Relaxed structures: Cu2TlTe2

One point defect at a time was put into Cu2TlTe2: Cu vacancy; Tl-on-Cu antisite; Cu interstitial. The perfect cell has 25 atoms. Its lattice was held, and the atoms relaxed.

Cu2TlTe2 (I4/mmm), relaxed in r2SCAN:
{"group": "I4/mmm", "cell": {"a": 4.018, "c": 15.493}, "sites": [["Cu", "4d", 0, 0.5, 0.25], ["Te", "4e", 0, 0, 0.3579], ["Tl", "2a", 0, 0, 0]]}

A neutral Cu vacancy in Cu2TlTe2 (I4/mmm), 25-atom cell, relaxed in r2SCAN:
{"group": "I-4", "cell": {"a": 8.985, "c": 15.493}, "sites": [["Cu", "2c", 0, 0.5, 0.25], ["Cu", "8g", 0.0988, 0.2013, 0.7496], ["Cu", "8g", 0.1024, 0.1973, 0.2486], ["Te", "4e", 0, 0, 0.3572], ["Te", "8g", 0.098, 0.6957, 0.8565], ["Te", "8g", 0.1012, 0.6999, 0.1437], ["Tl", "2a", 0, 0, 0], ["Tl", "8g", 0.1116, 0.6993, 0.4971]]}

A neutral Cu vacancy in Cu2TlTe2 (I4/mmm), 25-atom cell, relaxed in PBEsol:
{"group": "I-4", "cell": {"a": 8.753, "c": 15.334}, "sites": [["Cu", "2b", 0, 0, 0.5], ["Cu", "8g", 0.0998, 0.6984, 0.9997], ["Cu", "8g", 0.1039, 0.6977, 0.4987], ["Te", "4f", 0, 0.5, 0.6111], ["Te", "8g", 0.0951, 0.1897, 0.1081], ["Te", "8g", 0.0996, 0.2005, 0.3898], ["Tl", "2c", 0, 0.5, 0.25], ["Tl", "8g", 0.1131, 0.2017, 0.7451]]}

A neutral Tl-on-Cu antisite in Cu2TlTe2 (I4/mmm), 25-atom cell, relaxed in r2SCAN:
{"group": "I-4", "cell": {"a": 8.985, "c": 15.493}, "sites": [["Cu", "2c", 0, 0.5, 0.25], ["Cu", "8g", 0.0901, 0.2054, 0.2536], ["Cu", "8g", 0.1065, 0.1861, 0.7512], ["Te", "4e", 0, 0, 0.3611], ["Te", "8g", 0.102, 0.694, 0.1385], ["Te", "8g", 0.1124, 0.7273, 0.863], ["Tl", "2a", 0, 0, 0], ["Tl", "2d", 0, 0.5, 0.75], ["Tl", "8g", 0.0914, 0.6958, 0.5083]]}

A neutral Tl-on-Cu antisite in Cu2TlTe2 (I4/mmm), 25-atom cell, relaxed in PBEsol:
{"group": "I-4", "cell": {"a": 8.753, "c": 15.334}, "sites": [["Cu", "2b", 0, 0, 0.5], ["Cu", "8g", 0.093, 0.7033, 0.5037], ["Cu", "8g", 0.1041, 0.689, 0.0012], ["Te", "4f", 0, 0.5, 0.6142], ["Te", "8g", 0.1018, 0.1946, 0.3863], ["Te", "8g", 0.1161, 0.2311, 0.1188], ["Tl", "2a", 0, 0, 0], ["Tl", "2c", 0, 0.5, 0.25], ["Tl", "8g", 0.091, 0.1929, 0.76]]}

A neutral Cu interstitial in Cu2TlTe2 (I4/mmm), 25-atom cell, relaxed in r2SCAN:
{"group": "I4", "cell": {"a": 8.985, "c": 15.493}, "sites": [["Cu", "2a", 0, 0, 0.759], ["Cu", "4b", 0, 0.5, 0.3486], ["Cu", "8c", 0.1031, 0.2023, 0.8553], ["Cu", "8c", 0.1043, 0.2, 0.3496], ["Te", "2a", 0, 0, 0.2422], ["Te", "2a", 0, 0, 0.964], ["Te", "8c", 0.0948, 0.6986, 0.4589], ["Te", "8c", 0.0981, 0.7022, 0.7412], ["Tl", "2a", 0, 0, 0.574], ["Tl", "8c", 0.1018, 0.703, 0.1003]]}

A neutral Cu interstitial in Cu2TlTe2 (I4/mmm), 25-atom cell, relaxed in PBEsol:
{"group": "I4", "cell": {"a": 8.753, "c": 15.334}, "sites": [["Cu", "2a", 0, 0, 0.5531], ["Cu", "4b", 0, 0.5, 0.149], ["Cu", "8c", 0.1023, 0.2019, 0.6547], ["Cu", "8c", 0.1031, 0.1996, 0.1506], ["Te", "2a", 0, 0, 0.0393], ["Te", "2a", 0, 0, 0.7667], ["Te", "8c", 0.0961, 0.6975, 0.2627], ["Te", "8c", 0.0993, 0.7003, 0.5379], ["Tl", "2a", 0, 0, 0.3732], ["Tl", "8c", 0.102, 0.7029, 0.901]]}
